Computed properties of Co3SeSi2S (R3m)

This crystal was modelled from Co3SeSn2S (R3m; itself made from Co3Sn2S2 by substitution) by replacing Sn by Si.

Method
The geometry is from PBEsol (GPAW, 650 eV cutoff) under symmetry constraints. Single-point runs followed with r2SCAN (VASP). Values from the machine-learned potential PET-OMat-S and PBE (VASP) follow a separate relaxation.

Computing times, on virtual CPUs of a shared server
Method | k-points | One run
PBEsol (GPAW) | 9×9×9 | 3.4 min on 8 CPUs
PBE (VASP) | 9×9×9 | not given
r2SCAN (VASP) | 9×9×9 | not given
PET-OMat-S | n/a | under 1 s on 1 CPU
One run is the wall time to compute the 7-atom cell from scratch, at fixed geometry with those k-points, plus any analysis of its bands, orbitals and charges, which differs between methods.

The density of states is a broadened average over interpolated bands, and can be 20% or more from the value at the Fermi level itself. The formation energy's elemental references include the S8 molecule. The spins were started parallel, and another order may lie lower.

Structure
data_Co3SeSi2S
_symmetry_space_group_name_H-M 'R3m'
_symmetry_Int_Tables_number 160
_cell_length_a 5.041
_cell_length_b 5.041
_cell_length_c 12.258
_cell_angle_alpha 90
_cell_angle_beta 90
_cell_angle_gamma 120
loop_
_atom_site_label
_atom_site_fract_x
_atom_site_fract_y
_atom_site_fract_z
S1 0 0 0.704
Co1 0.3346 0.1673 0.1624
Se1 0 0 0.3005
Si1 0 0 0.5109
Si2 0 0 0.9974

Properties
Property | Method and value
Formation energy (eV/atom) | PBEsol gives −0.300, PET-OMat-S gives −0.206, PBE gives −0.186
Spin moment per atom (μB) | PBEsol gives 0.04, r2SCAN gives 0.14, PBE gives 0.11
Volume per atom (Å³) | PBEsol gives 12.84, PET-OMat-S gives 13.25, PBE gives 13.33
Bulk modulus (GPa) | PET-OMat-S gives 137
Density of states at E_F (states/eV per atom) | PBEsol gives 0.64, r2SCAN gives 0.27, PBE gives 0.54

It has no band gap in PBEsol, and the states at the Fermi level are mainly Co d.

Stability
At 0 K, PET-OMat-S finds it unstable, with imaginary vibration at the zone centre (down to 72i cm⁻¹).